Relaxed structures: Hf2ZrTiSe8

Biaxial strain was applied to Hf2ZrTiSe8 in the (0001) plane. Positive strain is tensile. The atoms and the rest of the lattice relaxed, so that the only stress is the imposed one.

Hf2ZrTiSe8 (P-3m1), relaxed in optB88-vdW (CP2K):
{"group": "P-3m1", "cell": {"a": 3.738, "c": 24.885}, "sites": [["Hf", "2c", 0, 0, 0.2471], ["Se", "2d", "1/3", "2/3", 0.0593], ["Se", "2d", "1/3", "2/3", 0.311], ["Se", "2d", "1/3", "2/3", 0.5653], ["Se", "2d", "1/3", "2/3", 0.8168], ["Ti", "1a", 0, 0, 0], ["Zr", "1b", 0, 0, 0.5]]}

Hf2ZrTiSe8 (P-3m1), -2.4% biaxial strain in the (0001) plane, relaxed in r2SCAN+D3(BJ) (VASP):
{"group": "P-3m1", "cell": {"a": 3.622, "c": 24.82}, "sites": [["Hf", "2c", 0, 0, 0.247], ["Se", "2d", "1/3", "2/3", 0.0599], ["Se", "2d", "1/3", "2/3", 0.3117], ["Se", "2d", "1/3", "2/3", 0.566], ["Se", "2d", "1/3", "2/3", 0.8177], ["Ti", "1a", 0, 0, 0], ["Zr", "1b", 0, 0, 0.5]]}

Hf2ZrTiSe8 (P-3m1), -2.4% biaxial strain in the (0001) plane, relaxed in rev-vdW-DF2 (Quantum ESPRESSO):
{"group": "P-3m1", "cell": {"a": 3.608, "c": 24.835}, "sites": [["Hf", "2c", 0, 0, 0.2468], ["Se", "2d", "1/3", "2/3", 0.0609], ["Se", "2d", "1/3", "2/3", 0.3127], ["Se", "2d", "1/3", "2/3", 0.5671], ["Se", "2d", "1/3", "2/3", 0.819], ["Ti", "1a", 0, 0, 0], ["Zr", "1b", 0, 0, 0.5]]}

Hf2ZrTiSe8 (P-3m1), -2.4% biaxial strain in the (0001) plane, relaxed in optB88-vdW (CP2K):
{"group": "P-3m1", "cell": {"a": 3.648, "c": 25.218}, "sites": [["Hf", "2c", 0, 0, 0.2472], ["Se", "2d", "1/3", "2/3", 0.06], ["Se", "2d", "1/3", "2/3", 0.3118], ["Se", "2d", "1/3", "2/3", 0.566], ["Se", "2d", "1/3", "2/3", 0.8173], ["Ti", "1a", 0, 0, 0], ["Zr", "1b", 0, 0, 0.5]]}

Hf2ZrTiSe8 (P-3m1), -1.2% biaxial strain in the (0001) plane, relaxed in r2SCAN+D3(BJ) (VASP):
{"group": "P-3m1", "cell": {"a": 3.666, "c": 24.689}, "sites": [["Hf", "2c", 0, 0, 0.2469], ["Se", "2d", "1/3", "2/3", 0.0595], ["Se", "2d", "1/3", "2/3", 0.3111], ["Se", "2d", "1/3", "2/3", 0.5656], ["Se", "2d", "1/3", "2/3", 0.8174], ["Ti", "1a", 0, 0, 0], ["Zr", "1b", 0, 0, 0.5]]}

Hf2ZrTiSe8 (P-3m1), -1.2% biaxial strain in the (0001) plane, relaxed in rev-vdW-DF2 (Quantum ESPRESSO):
{"group": "P-3m1", "cell": {"a": 3.652, "c": 24.695}, "sites": [["Hf", "2c", 0, 0, 0.2468], ["Se", "2d", "1/3", "2/3", 0.0605], ["Se", "2d", "1/3", "2/3", 0.3122], ["Se", "2d", "1/3", "2/3", 0.5666], ["Se", "2d", "1/3", "2/3", 0.8186], ["Ti", "1a", 0, 0, 0], ["Zr", "1b", 0, 0, 0.5]]}

Hf2ZrTiSe8 (P-3m1), -1.2% biaxial strain in the (0001) plane, relaxed in optB88-vdW (CP2K):
{"group": "P-3m1", "cell": {"a": 3.693, "c": 25.06}, "sites": [["Hf", "2c", 0, 0, 0.2473], ["Se", "2d", "1/3", "2/3", 0.0597], ["Se", "2d", "1/3", "2/3", 0.3115], ["Se", "2d", "1/3", "2/3", 0.5656], ["Se", "2d", "1/3", "2/3", 0.8169], ["Ti", "1a", 0, 0, 0], ["Zr", "1b", 0, 0, 0.5]]}

Hf2ZrTiSe8 (P-3m1), +1.2% biaxial strain in the (0001) plane, relaxed in r2SCAN+D3(BJ) (VASP):
{"group": "P-3m1", "cell": {"a": 3.755, "c": 24.414}, "sites": [["Hf", "2c", 0, 0, 0.2466], ["Se", "2d", "1/3", "2/3", 0.0586], ["Se", "2d", "1/3", "2/3", 0.31], ["Se", "2d", "1/3", "2/3", 0.5647], ["Se", "2d", "1/3", "2/3", 0.8169], ["Ti", "1a", 0, 0, 0], ["Zr", "1b", 0, 0, 0.5]]}

Hf2ZrTiSe8 (P-3m1), +1.2% biaxial strain in the (0001) plane, relaxed in rev-vdW-DF2 (Quantum ESPRESSO):
{"group": "P-3m1", "cell": {"a": 3.741, "c": 24.396}, "sites": [["Hf", "2c", 0, 0, 0.2467], ["Se", "2d", "1/3", "2/3", 0.0596], ["Se", "2d", "1/3", "2/3", 0.3113], ["Se", "2d", "1/3", "2/3", 0.5657], ["Se", "2d", "1/3", "2/3", 0.8179], ["Ti", "1a", 0, 0, 0], ["Zr", "1b", 0, 0, 0.5]]}

Hf2ZrTiSe8 (P-3m1), +1.2% biaxial strain in the (0001) plane, relaxed in optB88-vdW (CP2K):
{"group": "P-3m1", "cell": {"a": 3.783, "c": 24.709}, "sites": [["Hf", "2c", 0, 0, 0.2454], ["Se", "2d", "1/3", "2/3", 0.0589], ["Se", "2d", "1/3", "2/3", 0.3091], ["Se", "2d", "1/3", "2/3", 0.565], ["Se", "2d", "1/3", "2/3", 0.8181], ["Ti", "1a", 0, 0, 0], ["Zr", "1b", 0, 0, 0.5]]}

Hf2ZrTiSe8 (P-3m1), +2.4% biaxial strain in the (0001) plane, relaxed in r2SCAN+D3(BJ) (VASP):
{"group": "P-3m1", "cell": {"a": 3.8, "c": 24.269}, "sites": [["Hf", "2c", 0, 0, 0.2464], ["Se", "2d", "1/3", "2/3", 0.0581], ["Se", "2d", "1/3", "2/3", 0.3094], ["Se", "2d", "1/3", "2/3", 0.5643], ["Se", "2d", "1/3", "2/3", 0.8166], ["Ti", "1a", 0, 0, 0], ["Zr", "1b", 0, 0, 0.5]]}

Hf2ZrTiSe8 (P-3m1), +2.4% biaxial strain in the (0001) plane, relaxed in rev-vdW-DF2 (Quantum ESPRESSO):
{"group": "P-3m1", "cell": {"a": 3.785, "c": 24.253}, "sites": [["Hf", "2c", 0, 0, 0.2465], ["Se", "2d", "1/3", "2/3", 0.0591], ["Se", "2d", "1/3", "2/3", 0.3107], ["Se", "2d", "1/3", "2/3", 0.5653], ["Se", "2d", "1/3", "2/3", 0.8177], ["Ti", "1a", 0, 0, 0], ["Zr", "1b", 0, 0, 0.5]]}

Hf2ZrTiSe8 (P-3m1), +2.4% biaxial strain in the (0001) plane, relaxed in optB88-vdW (CP2K):
{"group": "P-3m1", "cell": {"a": 3.828, "c": 24.556}, "sites": [["Hf", "2c", 0, 0, 0.2459], ["Se", "2d", "1/3", "2/3", 0.0584], ["Se", "2d", "1/3", "2/3", 0.3091], ["Se", "2d", "1/3", "2/3", 0.5645], ["Se", "2d", "1/3", "2/3", 0.8172], ["Ti", "1a", 0, 0, 0], ["Zr", "1b", 0, 0, 0.5]]}

Hf2ZrTiSe8 (P-3m1), +2.4% biaxial strain in the (0001) plane, other dimensions held, relaxed in r2SCAN+D3(BJ) (VASP):
{"group": "P-3m1", "cell": {"a": 3.8, "c": 24.554}, "sites": [["Hf", "2c", 0, 0, 0.2464], ["Se", "2d", "1/3", "2/3", 0.0576], ["Se", "2d", "1/3", "2/3", 0.3088], ["Se", "2d", "1/3", "2/3", 0.5637], ["Se", "2d", "1/3", "2/3", 0.8159], ["Ti", "1a", 0, 0, 0], ["Zr", "1b", 0, 0, 0.5]]}

Hf2ZrTiSe8 (P-3m1), +2.4% biaxial strain in the (0001) plane, other dimensions held, relaxed in rev-vdW-DF2 (Quantum ESPRESSO):
{"group": "P-3m1", "cell": {"a": 3.785, "c": 24.54}, "sites": [["Hf", "2c", 0, 0, 0.2468], ["Se", "2d", "1/3", "2/3", 0.0586], ["Se", "2d", "1/3", "2/3", 0.3103], ["Se", "2d", "1/3", "2/3", 0.5646], ["Se", "2d", "1/3", "2/3", 0.8167], ["Ti", "1a", 0, 0, 0], ["Zr", "1b", 0, 0, 0.5]]}

Hf2ZrTiSe8 (P-3m1), +2.4% biaxial strain in the (0001) plane, other dimensions held, relaxed in optB88-vdW (CP2K):
{"group": "P-3m1", "cell": {"a": 3.828, "c": 24.885}, "sites": [["Hf", "2c", 0, 0, 0.2465], ["Se", "2d", "1/3", "2/3", 0.0579], ["Se", "2d", "1/3", "2/3", 0.3091], ["Se", "2d", "1/3", "2/3", 0.5638], ["Se", "2d", "1/3", "2/3", 0.8159], ["Ti", "1a", 0, 0, 0], ["Zr", "1b", 0, 0, 0.5]]}
